Relaxed structures: In6Ga2PAs7

In In6Ga2PAs7, one As atom in 14 (site 2 of 7) was replaced by Ge, Se or Te. All runs used one cell of 32 atoms, in which the atoms and the lattice relaxed.

In6Ga2PAs7 (Pm), relaxed in r2SCAN:
{"group": "Pm", "cell": {"a": 5.956, "b": 4.223, "c": 16.943, "beta": 90.02}, "sites": [["As", "1a", 0.027, 0, 0.4945], ["As", "1a", 0.9891, 0, 0.7423], ["As", "1a", 0.9903, 0, 0.262], ["As", "1a", 0.9907, 0, 0.0017], ["As", "1b", 0.4897, 0.5, 0.87], ["As", "1b", 0.4899, 0.5, 0.1303], ["As", "1b", 0.5273, 0.5, 0.3857], ["Ga", "1a", 0.7603, 0, 0.3823], ["Ga", "1b", 0.2611, 0.5, 0.4985], ["In", "1a", 0.7385, 0, 0.6142], ["In", "1a", 0.7478, 0, 0.8723], ["In", "1a", 0.7485, 0, 0.1315], ["In", "1b", 0.248, 0.5, 0.0001], ["In", "1b", 0.2488, 0.5, 0.7392], ["In", "1b", 0.2536, 0.5, 0.2619], ["P", "1b", 0.4896, 0.5, 0.6135]]}

In6Ga2PAs7 (Pm), relaxed in PBEsol:
{"group": "Pm", "cell": {"a": 5.943, "b": 4.207, "c": 16.887, "beta": 90.02}, "sites": [["As", "1a", 0.0267, 0, 0.4946], ["As", "1a", 0.9892, 0, 0.7421], ["As", "1a", 0.9904, 0, 0.2621], ["As", "1a", 0.9907, 0, 0.0017], ["As", "1b", 0.4897, 0.5, 0.8698], ["As", "1b", 0.4899, 0.5, 0.1303], ["As", "1b", 0.5268, 0.5, 0.3859], ["Ga", "1a", 0.7591, 0, 0.3825], ["Ga", "1b", 0.2599, 0.5, 0.4987], ["In", "1a", 0.7378, 0, 0.6141], ["In", "1a", 0.7486, 0, 0.8721], ["In", "1a", 0.7492, 0, 0.1316], ["In", "1b", 0.249, 0.5, 0], ["In", "1b", 0.2493, 0.5, 0.7389], ["In", "1b", 0.2537, 0.5, 0.2621], ["P", "1b", 0.4901, 0.5, 0.6135]]}

Ge substituting for As (site 2 of 7) in In6Ga2PAs7 (Pm), 1 in 14, spin-polarized, relaxed in r2SCAN:
32
Lattice="-5.9608 4.2081 -0.0014 5.9608 4.2081 0.0014 -0.0039 4.2081 -16.9991" pbc="T T T"
As -3.06 6.312 -14.756
As 2.909 6.312 -14.8
In -1.508 8.412 -14.825
In 4.452 8.42 -14.824
As -0.075 4.208 -12.617
In 1.481 6.312 -12.578
As -0.075 8.416 -12.617
In -4.482 6.312 -12.54
In -1.562 4.207 -10.441
P -3.049 6.312 -10.414
P 2.909 6.312 -10.444
In -1.562 8.417 -10.441
Ga -4.411 6.312 -8.465
Ga 1.551 6.312 -8.493
As 0.153 4.209 -8.409
As 0.153 8.416 -8.409
As -2.828 6.312 -6.551
As 3.129 6.312 -6.584
Ga -1.437 4.204 -6.505
Ga -1.437 8.42 -6.505
As -0.061 4.225 -4.469
As -0.061 8.399 -4.469
In -4.462 6.312 -4.448
In 1.561 6.312 -4.435
In -1.478 4.183 -2.239
In 4.483 4.233 -2.238
As -3.039 6.312 -2.216
Ge 2.9 6.312 -2.21
In 1.466 2.104 -0.009
As -0.057 4.227 -0.017
As 5.904 4.19 -0.016
In 1.537 6.312 -0.005

Ge substituting for As (site 2 of 7) in In6Ga2PAs7 (Pm), 1 in 14, spin-polarized, relaxed in PBEsol:
32
Lattice="-5.9432 4.1928 -0.0005 5.9432 4.1928 0.0005 -0.0014 4.1928 -16.9365" pbc="T T T"
In -1.498 8.381 -14.772
In 4.445 8.39 -14.772
As -3.051 6.289 -14.696
As 2.902 6.289 -14.747
As -0.074 4.194 -12.569
As -0.074 8.385 -12.569
In -4.464 6.289 -12.486
In 1.484 6.289 -12.531
In -1.558 4.192 -10.401
P -3.035 6.289 -10.373
P 2.905 6.289 -10.408
In -1.558 8.386 -10.401
Ga 1.542 6.289 -8.466
As 0.153 4.194 -8.379
Ga -4.401 6.289 -8.433
As 0.153 8.385 -8.379
As 3.12 6.289 -6.563
Ga -1.437 4.189 -6.481
As -2.82 6.289 -6.524
Ga -1.437 8.39 -6.481
As -0.058 4.212 -4.452
As -0.058 8.366 -4.452
In -4.448 6.289 -4.428
In 1.559 6.289 -4.423
In -1.474 4.165 -2.233
In 4.469 4.22 -2.232
As -3.026 6.289 -2.207
Ge 2.893 6.289 -2.202
In 1.462 2.096 -0.013
As -0.056 4.214 -0.018
As 5.887 4.171 -0.018
In 1.536 6.289 -0.004

Se substituting for As (site 2 of 7) in In6Ga2PAs7 (Pm), 1 in 14, relaxed in r2SCAN:
32
Lattice="-5.9747 4.2333 -0.0045 5.9747 4.2333 0.0045 -0.0126 4.2333 -17.063" pbc="T T T"
In 1.502 6.35 -17.03
In 1.418 10.583 -16.963
In -1.509 8.475 -14.855
In 4.466 8.458 -14.85
As -3.042 6.35 -14.826
As 2.918 6.35 -14.82
As -0.072 4.233 -12.654
As -0.072 8.467 -12.654
In -4.495 6.35 -12.596
In 1.475 6.35 -12.59
In -1.571 4.233 -10.474
P -3.054 6.35 -10.469
P 2.922 6.35 -10.467
In -1.571 8.466 -10.474
Ga -4.429 6.35 -8.526
Ga 1.546 6.35 -8.523
As 0.154 4.233 -8.438
As 0.154 8.467 -8.438
As -2.829 6.35 -6.61
As 3.156 6.35 -6.607
Ga -1.442 4.241 -6.548
Ga -1.442 8.458 -6.548
In 1.462 6.35 -4.581
As -0.069 4.21 -4.481
In -4.438 6.35 -4.512
As -0.069 8.489 -4.481
In 4.52 4.158 -2.243
In -1.454 4.309 -2.248
As -3.091 6.35 -2.231
Se 2.903 6.35 -2.228
As -0.063 4.209 -0.023
As 5.912 4.258 -0.018

Se substituting for As (site 2 of 7) in In6Ga2PAs7 (Pm), 1 in 14, relaxed in PBEsol:
32
Lattice="-5.9545 4.219 -0.0045 5.9545 4.219 0.0045 -0.0127 4.219 -16.9925" pbc="T T T"
In 1.501 6.328 -16.954
In 1.416 10.547 -16.898
As -3.03 6.328 -14.766
As 2.91 6.328 -14.751
In -1.501 8.447 -14.794
In 4.453 8.429 -14.79
As -0.071 4.218 -12.6
As -0.071 8.439 -12.6
In -4.478 6.328 -12.545
In 1.471 6.328 -12.531
In -1.569 4.219 -10.43
P -3.04 6.328 -10.431
P 2.916 6.328 -10.422
In -1.569 8.438 -10.43
Ga -4.42 6.328 -8.497
Ga 1.536 6.328 -8.487
As 0.153 4.219 -8.406
As 0.153 8.438 -8.406
As -2.82 6.328 -6.589
As 3.143 6.328 -6.579
Ga -1.442 4.227 -6.522
Ga -1.442 8.429 -6.522
In 1.458 6.328 -4.554
As -0.068 4.194 -4.463
In -4.422 6.328 -4.498
As -0.068 8.462 -4.463
In 4.503 4.145 -2.233
In -1.451 4.293 -2.238
As -3.084 6.328 -2.223
Se 2.896 6.328 -2.219
As -0.061 4.192 -0.022
As 5.893 4.246 -0.018

Te substituting for As (site 2 of 7) in In6Ga2PAs7 (Pm), 1 in 14, relaxed in r2SCAN:
32
Lattice="-5.994 4.2425 -0.008 5.994 4.2425 0.008 -0.0227 4.2425 -17.1872" pbc="T T T"
As -0.086 8.453 -17.17
As 5.908 8.517 -17.162
In 1.517 6.364 -17.15
In 1.368 10.606 -16.929
As -3.061 6.364 -14.852
As 2.913 6.364 -14.922
In -1.532 8.493 -14.939
In 4.462 8.477 -14.931
As -0.087 4.243 -12.736
In 1.466 6.364 -12.688
As -0.087 8.484 -12.736
In -4.534 6.364 -12.64
In -1.591 4.242 -10.554
P 2.916 6.364 -10.564
In -1.591 8.485 -10.554
P -3.075 6.364 -10.529
Ga -4.454 6.364 -8.587
Ga 1.538 6.364 -8.624
As 0.142 4.242 -8.518
As 0.142 8.485 -8.518
As -2.848 6.364 -6.672
As 3.161 6.364 -6.72
Ga -1.458 4.249 -6.623
Ga -1.458 8.479 -6.623
In 1.428 6.364 -4.746
As -0.071 4.214 -4.559
In -4.435 6.364 -4.552
As -0.071 8.513 -4.559
In 4.63 4.083 -2.259
In -1.364 4.402 -2.267
As -3.093 6.364 -2.252
Te 2.896 6.364 -2.233

Te substituting for As (site 2 of 7) in In6Ga2PAs7 (Pm), 1 in 14, relaxed in PBEsol:
32
Lattice="-5.9732 4.2272 -0.0073 5.9732 4.2272 0.0073 -0.0208 4.2272 -17.1124" pbc="T T T"
In 1.518 6.341 -17.072
As -0.083 8.42 -17.097
As 5.89 8.489 -17.09
In 1.368 10.568 -16.86
As 2.907 6.341 -14.851
In 4.452 8.446 -14.869
In -1.521 8.462 -14.876
As -3.046 6.341 -14.785
As -0.084 4.228 -12.679
As -0.084 8.454 -12.679
In -4.514 6.341 -12.583
In 1.464 6.341 -12.628
In -1.587 4.227 -10.508
P -3.059 6.341 -10.484
P 2.912 6.341 -10.518
In -1.587 8.455 -10.508
Ga -4.443 6.341 -8.554
Ga 1.529 6.341 -8.589
As 0.143 4.227 -8.482
As 0.143 8.455 -8.482
As 3.15 6.341 -6.693
Ga -1.456 4.234 -6.594
As -2.838 6.341 -6.646
Ga -1.456 8.448 -6.594
In 1.424 6.341 -4.721
As -0.07 4.197 -4.538
In -4.419 6.341 -4.534
As -0.07 8.485 -4.538
In -1.363 4.384 -2.257
In 4.611 4.071 -2.25
As -3.086 6.341 -2.242
Te 2.885 6.341 -2.224
